Ni4In2Sn5Bi (P-42m)

Ni4In2Sn5Bi was built from NiSn2 (Fm-3m) by replacing 25% of the Sn by In in an ordered pattern, then rearranging the In and Sn atoms into a pattern of space group P42/mcm, then replacing 16.7% of the Sn by Bi in an ordered pattern.

Method
r2SCAN: meta-GGA DFT (our DFT code), gave the structure
HSE06: hybrid DFT (our DFT code), relaxed for itself
PBEsol: plane-wave DFT (our DFT code), relaxed for itself
PET-OMat-S: machine-learned potential, relaxed for itself

Computing times, on virtual CPUs of a shared AMD EPYC server
Method | k-points | One run
r2SCAN (our DFT code) | 5×5×5 | 71 s on 1 CPU
r2SCAN (GPAW) | 5×5×5 | not given
PBEsol (our DFT code) | 5×5×5 | 42 s on 1 CPU
r2SCAN+rVV10 (our DFT code) | 5×5×5 | 42 s on 1 CPU
HSE06 (our DFT code) | 5×5×5 | 58 s on 8 CPUs
PET-OMat-S | n/a | under 1 s on 1 CPU
PBEsol+DMFT (w2dynamics) | 6×6×6 | not given
One run is the wall time to compute the 12-atom cell from scratch, at fixed geometry with those k-points, plus any analysis of its bands, orbitals and charges, which differs between methods. DMFT's k-points and times are for primitive cells, which can have fewer atoms, and one run covers its bands and all the iterations of its loop.

The properties listed below are for a state with no moment on Ni. HSE06 tends to make a metal's bands too wide and its moments too large, so a GGA is often nearer to measurement. The density of states is a broadened average over interpolated bands, and can be 20% or more from the value at the Fermi level itself.

Properties
Formation energy (eV/atom): r2SCAN gives −0.106, HSE06 gives −0.163, PBEsol gives −0.174, PET-OMat-S gives −0.137
Volume per atom (Å³): r2SCAN gives 20.43, HSE06 gives 20.33, PBEsol gives 20.13, PET-OMat-S gives 21.03
Bulk modulus (GPa): PBEsol gives 91, PET-OMat-S gives 74
Density of states within 0.4 eV of E_F (states/eV per atom): r2SCAN gives 0.40, HSE06 gives 0.34, PBEsol gives 0.42
Shear modulus (GPa): PBEsol gives 35, PET-OMat-S gives 27
Debye temperature from elasticity (K): PBEsol gives 246, PET-OMat-S gives 217

It has no band gap in r2SCAN. It has none in HSE06 either. Dynamical mean-field theory (PBEsol+DMFT in w2dynamics; U = 8.5 eV and J = 0.93 eV on Ni d) describes the paramagnet at 600 K. Such results depend on U and J. The paramagnet is a Fermi liquid. It has a mass enhancement of 1.1 and no large unscreened d moment.

Stability
At 0 K, PBEsol finds no imaginary vibration at the zone centre. Its r2SCAN energy of mixing from Ni2InSn3 and Ni2InBi3 in the P42/mcm structure is +23 meV/atom.

Structure
Tetragonal, P-42m (No. 111), with a = 6.245 Å, c = 6.287 Å
Ni 4n (0.251, 0.251, 0.256)
In 1d (1/2, 1/2, 0), 1b (1/2, 1/2, 1/2)
Bi 1a (0, 0, 0)
Sn 2f (0, 1/2, 1/2), 1c (0, 0, 1/2), 2e (0, 1/2, 0)